Relaxed structures: CaNi5

One point defect at a time was put into CaNi5: Ca vacancy; H interstitial. The perfect cell has 36 atoms. Its lattice was held, and the atoms relaxed.

CaNi5 (P6/mmm), spin-polarized, relaxed in r2SCAN:
{"group": "P6/mmm", "cell": {"a": 4.884, "c": 3.888}, "sites": [["Ca", "1a", 0, 0, 0], ["Ni", "2c", "1/3", "2/3", 0], ["Ni", "3g", 0, 0.5, 0.5]]}

A neutral Ca vacancy in CaNi5 (P6/mmm), 36-atom cell, spin-polarized, relaxed in r2SCAN:
{"group": "P6/mmm", "cell": {"a": 8.46, "c": 7.777}, "sites": [["Ca", "1b", 0, 0, 0.5], ["Ca", "2c", "1/3", "2/3", 0], ["Ca", "2d", "1/3", "2/3", 0.5], ["Ni", "6i", 0, 0.5, 0.2313], ["Ni", "6j", 0, 0.2927, 0], ["Ni", "6k", 0, 0.3487, 0.5], ["Ni", "12o", 0.167, 0.334, 0.2579]]}

A neutral Ca vacancy in CaNi5 (P6/mmm), 36-atom cell, spin-polarized, relaxed in PBEsol:
{"group": "P6/mmm", "cell": {"a": 8.395, "c": 7.757}, "sites": [["Ca", "1b", 0, 0, 0.5], ["Ca", "2c", "1/3", "2/3", 0], ["Ca", "2d", "1/3", "2/3", 0.5], ["Ni", "6i", 0, 0.5, 0.23], ["Ni", "6j", 0, 0.2934, 0], ["Ni", "6k", 0, 0.3504, 0.5], ["Ni", "12o", 0.1668, 0.3335, 0.2585]]}

A neutral H interstitial in CaNi5 (P6/mmm), 36-atom cell, spin-polarized, relaxed in r2SCAN:
{"group": "Cmm2", "cell": {"a": 8.46, "b": 14.652, "c": 7.777}, "sites": [["Ca", "2a", 0, 0, 0.4995], ["Ca", "2a", 0, 0, 0.9997], ["Ca", "4e", 0, 0.334, 0.4994], ["Ca", "4e", 0, 0.3341, 0.9992], ["H", "2b", 0, 0.5, 0.0324], ["Ni", "2b", 0, 0.5, 0.2474], ["Ni", "2b", 0, 0.5, 0.7528], ["Ni", "4c", 0.25, 0.25, 0.2472], ["Ni", "4c", 0.25, 0.25, 0.7507], ["Ni", "4d", 0.162, 0.5, 0.4994], ["Ni", "4d", 0.1852, 0.5, 0.9974], ["Ni", "4e", 0, 0.1672, 0.2483], ["Ni", "4e", 0, 0.1673, 0.7498], ["Ni", "8f", 0.165, 0.1691, 0.499], ["Ni", "8f", 0.1675, 0.1652, 0.9991], ["Ni", "8f", 0.2474, 0.0835, 0.253], ["Ni", "8f", 0.2482, 0.0837, 0.7453]]}

A neutral H interstitial in CaNi5 (P6/mmm), 36-atom cell, spin-polarized, relaxed in PBEsol:
{"group": "Cmm2", "cell": {"a": 8.395, "b": 14.54, "c": 7.757}, "sites": [["Ca", "2b", 0, 0.5, 0.4996], ["Ca", "2b", 0, 0.5, 0.9998], ["Ca", "4e", 0, 0.1662, 0.4995], ["Ca", "4e", 0, 0.1662, 0.9993], ["H", "2a", 0, 0, 0.0228], ["Ni", "2a", 0, 0, 0.244], ["Ni", "2a", 0, 0, 0.7561], ["Ni", "4c", 0.25, 0.25, 0.2472], ["Ni", "4c", 0.25, 0.25, 0.7514], ["Ni", "4d", 0.1595, 0, 0.4996], ["Ni", "4d", 0.1881, 0, 0.9983], ["Ni", "4e", 0, 0.3327, 0.2484], ["Ni", "4e", 0, 0.3327, 0.7502], ["Ni", "8f", 0.1649, 0.3306, 0.4993], ["Ni", "8f", 0.1678, 0.3353, 0.9993], ["Ni", "8f", 0.2479, 0.4165, 0.2539], ["Ni", "8f", 0.2484, 0.4164, 0.7449]]}
